Computed properties of IrCoGe4 (P4/mmm)

The starting structure is a calculated one from the Alexandria database (agm003743706).

The geometry is from r2SCAN (our DFT code, 500 eV cutoff) under symmetry constraints. Single-point runs followed with the hybrid HSE06 (our DFT code). Values from PBEsol (our DFT code) and the machine-learned potential MACE-MPA-0 follow a separate relaxation.

Computing times, on virtual CPUs of a shared AMD EPYC server
Method | k-points | One run
r2SCAN (our DFT code) | 10×10×7 | 45 s on 1 CPU
r2SCAN (GPAW) | 10×10×7 | not given
PBEsol (our DFT code) | 10×10×7 | 30 s on 1 CPU
r2SCAN+rVV10 (our DFT code) | 10×10×7 | 33 s on 1 CPU
OFR2 (VASP) | 10×10×7 | not given
HSE06 (our DFT code) | 10×10×7 | 40 s on 8 CPUs
MACE-MPA-0 | n/a | under 1 s on 1 CPU
PBEsol+DMFT (w2dynamics) | 8×8×6 | not given
One run is the wall time to compute the 6-atom cell from scratch, at fixed geometry with those k-points, plus any analysis of its bands, orbitals and charges, which differs between methods. DMFT's k-points and times are for primitive cells, which can have fewer atoms, and one run covers its bands and all the iterations of its loop.

The properties listed below are for a state with no moment on Co. HSE06 tends to make a metal's bands too wide and its moments too large, so a GGA is often nearer to measurement. The density of states is a broadened average over interpolated bands, and can be 20% or more from the value at the Fermi level itself.

Tetragonal, P4/mmm (No. 123), with a = 4.037 Å, c = 5.866 Å
Co 1a (0, 0, 0)
Ge 4i (0, 1/2, 0.232)
Ir 1d (1/2, 1/2, 1/2)

Property | r2SCAN | HSE06 | PBEsol | MACE-MPA-0
Formation energy (eV/atom) | −0.102 | n/a | −0.220 | −0.186
Volume per atom (Å³) | 15.93 | n/a | 15.84 | 16.35
Bulk modulus (GPa) | n/a | n/a | 147 | 129
Density of states at E_F (states/eV per atom) | 0.38 | 0.28 | 0.41 | n/a
Shear modulus (GPa) | n/a | n/a | 36 | 31
Debye temperature from elasticity (K) | n/a | n/a | 262 | 245
Highest phonon at Γ (cm⁻¹) | n/a | n/a | 233 | 204

It has no band gap in r2SCAN. It has none in HSE06 either. Dynamical mean-field theory (PBEsol+DMFT in w2dynamics; U = 7.3 eV and J = 0.88 eV on Co d) describes the paramagnet at 600 K. Such results depend on U and J. The paramagnet is a Fermi liquid. It has a mass enhancement of 1.1 and no large unscreened d moment.

At 0 K, PBEsol finds no imaginary vibration at the zone centre.